Relaxed structures: KSbS2

Films of KSbS2 with (001) faces were cut to different thicknesses. Each has the bulk's composition, and bare surfaces. Indices refer to the conventional cell of the ordered crystal (C2/c). The in-plane lattice was held at the bulk's, and all atoms relaxed.

The (001) surface of KSbS2 (C2/c), 5.9 Å film, relaxed in PBE (VASP):
8
Lattice="6.489 -0.0001 0 -0.4276 6.4749 0 0 0 16.321" pbc="T T F"
S 4.179 3.261 6.547
K 0.918 2.775 6.626
Sb 4.322 5.597 6.85
S 0.361 5.987 6.936
S 4.221 5.839 9.385
Sb 0.261 6.229 9.471
K 4.091 2.577 9.695
S 0.831 2.09 9.774

The (001) surface of KSbS2 (C2/c), 8.9 Å film, relaxed in PBE (VASP):
12
Lattice="6.489 -0.0001 0 -0.4276 6.4749 0 0 0 19.2892" pbc="T T F"
K 0.832 2.88 6.419
S 4.099 3.311 6.54
S 0.176 6.088 6.909
Sb 4.232 5.637 6.973
K 4.091 2.445 9.645
S 4.311 5.694 9.585
Sb 0.29 6.004 9.645
S 0.864 2.013 9.704
Sb 0.916 2.095 12.316
S 0.199 6.112 12.381
S 3.228 2.381 12.749
K 3.443 5.669 12.87

The (001) surface of KSbS2 (C2/c), 11.9 Å film, relaxed in PBE (VASP):
16
Lattice="6.489 -0.0001 0 -0.4276 6.4749 0 0 0 22.2574" pbc="T T F"
K 0.989 2.754 6.524
S 4.251 3.227 6.504
Sb 4.394 5.557 6.904
S 0.362 5.966 6.948
S 4.377 5.683 9.5
K 4.228 2.426 9.574
Sb 0.378 6.027 9.621
S 0.993 1.972 9.764
S 0.032 6.055 12.494
Sb 0.647 2 12.637
K 3.286 5.601 12.684
S 3.138 2.344 12.758
S 0.664 2.061 15.31
Sb 3.121 2.47 15.354
K 0.036 5.273 15.734
S 3.263 4.8 15.754

The (001) surface of KSbS2 (C2/c), 14.8 Å film, relaxed in PBE (VASP):
20
Lattice="6.489 -0.0001 0 -0.4276 6.4749 0 0 0 25.2257" pbc="T T F"
K 0.897 2.853 6.518
S 4.164 3.303 6.52
Sb 4.301 5.635 6.906
S 0.259 6.07 6.917
S 4.313 5.745 9.506
K 4.12 2.49 9.613
Sb 0.309 6.084 9.612
S 0.884 2.04 9.803
S 0.087 6.063 12.448
Sb 0.731 2.027 12.613
K 3.329 5.669 12.613
S 3.151 2.404 12.777
S 0.729 1.874 15.423
Sb 3.144 2.18 15.614
K 0.065 5.09 15.613
S 3.318 4.682 15.72
S 3.154 2.231 18.308
Sb 3.427 4.702 18.319
K -0.083 1.807 18.708
S 5.745 4.992 18.706
